Relaxed structures: HfZrO4

One point defect at a time was put into HfZrO4: O vacancy (next to 3 Zr); Zr vacancy; Hf vacancy. The perfect cell has 36 atoms. Its lattice was held, and the atoms relaxed.

HfZrO4 (C2/m), relaxed in PBEsol (VASP):
{"group": "C2/m", "cell": {"a": 11.284, "b": 3.987, "c": 7.975, "beta": 110.64}, "sites": [["Hf", "4i", 0.1255, 0, 0.9381], ["O", "4i", 0.0757, 0, 0.1614], ["O", "4i", 0.078, 0, 0.6653], ["O", "4i", 0.1729, 0.5, 0.4612], ["O", "4i", 0.1734, 0.5, 0.9615], ["Zr", "4i", 0.1245, 0, 0.4366]]}

A neutral O vacancy (next to 3 Zr) in HfZrO4 (C2/m), 36-atom cell, relaxed in PBEsol (VASP):
35
Lattice="2.8003 0 -7.4676 -5.6419 -5.9799 0.0083 -5.6419 5.9799 0.0083" pbc="T T T"
O 0.737 -1.994 -7.163
O -4.896 0 -7.202
O 0.737 1.994 -7.163
Hf -4.432 -1.991 -6.997
Hf 1.222 0 -6.996
Hf -4.432 1.991 -6.997
O -2.442 -1.929 -6.249
O -8.069 0 -6.241
O -2.442 1.929 -6.249
O -4.673 -1.958 -4.96
O 0.999 0 -4.958
O -4.673 1.958 -4.96
Zr -2.674 -1.978 -4.204
Zr -8.288 0 -4.183
Zr -2.674 1.978 -4.204
O -7.816 -2.006 -4.019
O -7.816 2.006 -4.019
O -0.689 -1.956 -3.463
O -0.689 1.956 -3.463
O -6.303 0 -3.39
Zr -5.843 -2.008 -3.255
Zr -0.176 0 -3.259
Zr -5.843 2.008 -3.255
O -3.823 -1.949 -2.499
O -9.43 0 -2.473
O -3.823 1.949 -2.499
O -6.041 -2.04 -1.198
O -0.391 0 -1.203
O -6.041 2.04 -1.198
Hf -4.049 -1.983 -0.456
Hf -9.69 0 -0.45
Hf -4.049 1.983 -0.456
O -9.223 -2.001 -0.268
O -3.564 0 -0.286
O -9.223 2.001 -0.268

A neutral Zr vacancy in HfZrO4 (C2/m), 36-atom cell, spin-polarized, relaxed in PBEsol (VASP):
35
Lattice="2.8003 0 -7.4676 -5.6419 -5.9799 0.0083 -5.6419 5.9799 0.0083" pbc="T T T"
O -4.862 0 -7.156
O 0.683 -2 -7.145
O 0.683 2 -7.145
Hf -4.43 -2.001 -6.999
Hf -4.43 2.001 -6.999
Hf 1.06 0 -6.919
O -2.449 -2.005 -6.274
O -8.143 0 -6.26
O -2.449 2.005 -6.274
O -4.634 -1.917 -4.976
O -4.634 1.917 -4.976
O 1.019 0 -4.924
Zr -2.627 -1.928 -4.214
Zr -2.627 1.928 -4.214
Zr -8.373 0 -4.113
O -7.836 -2.007 -3.926
O -2.367 0 -3.861
O -7.836 2.007 -3.926
O -0.612 -2.093 -3.828
O -0.612 2.093 -3.828
O -6.264 0 -3.514
Zr -5.788 -1.966 -3.262
Zr -5.788 1.966 -3.262
O -3.822 -2.045 -2.492
O -3.822 2.045 -2.492
O -9.204 0 -2.36
O -6.062 -2.037 -1.217
O -6.062 2.037 -1.217
O -0.351 0 -0.932
Hf -4.072 -2.027 -0.462
Hf -9.641 0 -0.473
Hf -4.072 2.027 -0.462
O -3.645 0 -0.298
O -9.226 -1.989 -0.23
O -9.226 1.989 -0.23

A neutral Hf vacancy in HfZrO4 (C2/m), 36-atom cell, spin-polarized, relaxed in PBEsol (VASP):
35
Lattice="2.8003 0 -7.4676 -5.6419 -5.9799 0.0083 -5.6419 5.9799 0.0083" pbc="T T T"
O -4.777 0 -7.183
O 0.555 -2.11 -7.058
O 0.555 2.11 -7.058
Hf -4.37 -1.979 -6.94
Hf -4.37 1.979 -6.94
O -2.443 -2.122 -6.219
O -7.668 0 -6.166
O -2.443 2.122 -6.219
O 1.051 0 -5.004
O -4.679 -1.911 -4.922
O -4.679 1.911 -4.922
Zr -8.318 0 -4.341
Zr -2.695 -2.018 -4.159
Zr -2.695 2.018 -4.159
O -2.222 0 -4.093
O -7.89 -1.977 -3.924
O -7.89 1.977 -3.924
O -0.68 -2.008 -3.506
Zr -0.209 0 -3.497
O -0.68 2.008 -3.506
O -6.335 0 -3.355
Zr -5.861 -1.977 -3.228
Zr -5.861 1.977 -3.228
O -3.851 -1.985 -2.478
O -9.505 0 -2.493
O -3.851 1.985 -2.478
O -0.084 0 -1.417
O -6.069 -2.074 -1.184
O -6.069 2.074 -1.184
O -9.11 -2.009 -0.355
Hf -4.083 -1.937 -0.448
Hf -9.564 0 -0.393
Hf -4.083 1.937 -0.448
O -9.11 2.009 -0.355
O -3.93 0 -0.335
